Relaxed structures: Cu4TiS4

Films of Cu4TiS4 with (001) faces were cut to different thicknesses. Each has the bulk's composition, and bare surfaces. Indices refer to the conventional cell of the ordered crystal (I-42m). The in-plane lattice was held at the bulk's, and all atoms relaxed.

Cu4TiS4 (I-42m), relaxed in PBE (GPAW):
{"group": "I-42m", "cell": {"a": 5.466, "c": 10.68}, "sites": [["Cu", "4c", 0, 0.5, 0], ["Cu", "4e", 0, 0, 0.2573], ["S", "8i", 0.2438, 0.2438, 0.875], ["Ti", "2a", 0, 0, 0]]}

The (001) surface of Cu4TiS4 (I-42m), 5.3 Å film, relaxed in PBE (GPAW):
9
Lattice="5.4662 0 0 0 5.4662 0 0 0 18.1844" pbc="T T F"
S 1.508 1.508 7.627
S 3.958 3.958 7.627
Cu 0 0 7.851
Cu 2.733 0 9.092
Cu 0 2.733 9.092
Ti 2.733 2.733 9.092
Cu 0 0 10.334
S 3.958 1.508 10.558
S 1.508 3.958 10.558

The (001) surface of Cu4TiS4 (I-42m), 10.7 Å film, relaxed in PBE (GPAW):
18
Lattice="5.4662 0 0 0 5.4662 0 0 0 23.524" pbc="T T F"
S 1.441 1.441 7.697
S 4.025 4.025 7.697
Cu 0 0 8.652
Cu 2.733 0 9.024
Cu 0 2.733 9.024
Ti 2.733 2.733 9.068
S 4.054 1.412 10.443
S 1.412 4.054 10.443
Cu 0 0 11.635
Cu 2.733 2.733 11.889
S 1.321 1.321 13.081
S 4.145 4.145 13.081
Ti 0 0 14.456
Cu 2.733 0 14.5
Cu 0 2.733 14.5
Cu 2.733 2.733 14.872
S 4.174 1.292 15.827
S 1.292 4.174 15.827

The (001) surface of Cu4TiS4 (I-42m), 16.0 Å film, relaxed in PBE (GPAW):
27
Lattice="5.4662 0 0 0 5.4662 0 0 0 28.8635" pbc="T T F"
S 1.443 1.443 7.691
S 4.024 4.024 7.691
Cu 0 0 8.638
Cu 2.733 0 9.017
Cu 0 2.733 9.017
Ti 2.733 2.733 9.065
S 4.058 1.408 10.435
S 1.408 4.058 10.435
Cu 0 0 11.669
Cu 2.733 2.733 11.866
S 1.331 1.331 13.095
S 4.136 4.136 13.095
Ti 0 0 14.432
Cu 2.733 0 14.432
Cu 0 2.733 14.432
S 4.136 1.331 15.769
S 1.331 4.136 15.769
Cu 2.733 2.733 16.997
Cu 0 0 17.195
S 1.408 1.408 18.428
S 4.058 4.058 18.428
Cu 2.733 0 19.846
Cu 0 2.733 19.846
Ti 2.733 2.733 19.798
Cu 0 0 20.225
S 4.024 1.443 21.173
S 1.443 4.024 21.173

The (001) surface of Cu4TiS4 (I-42m), 21.4 Å film, relaxed in PBE (GPAW):
36
Lattice="5.4662 0 0 0 5.4662 0 0 0 34.203" pbc="T T F"
S 1.442 1.442 7.686
S 4.024 4.024 7.686
Cu 0 0 8.639
Cu 2.733 0 9.013
Cu 0 2.733 9.013
Ti 2.733 2.733 9.06
S 4.058 1.408 10.431
S 1.408 4.058 10.431
Cu 0 0 11.663
Cu 2.733 2.733 11.862
S 1.33 1.33 13.09
S 4.136 4.136 13.09
Ti 0 0 14.428
Cu 2.733 0 14.426
Cu 0 2.733 14.426
S 4.133 1.333 15.763
S 1.333 4.133 15.763
Cu 2.733 2.733 17.026
Cu 0 0 17.177
S 1.4 1.4 18.44
S 4.066 4.066 18.44
Cu 2.733 0 19.777
Cu 0 2.733 19.777
Ti 2.733 2.733 19.775
S 4.063 1.403 21.113
S 1.403 4.063 21.113
Cu 0 0 22.341
Cu 2.733 2.733 22.54
S 1.325 1.325 23.772
S 4.142 4.142 23.772
Ti 0 0 25.143
Cu 2.733 0 25.191
Cu 0 2.733 25.191
Cu 2.733 2.733 25.564
S 4.175 1.291 26.517
S 1.291 4.175 26.517
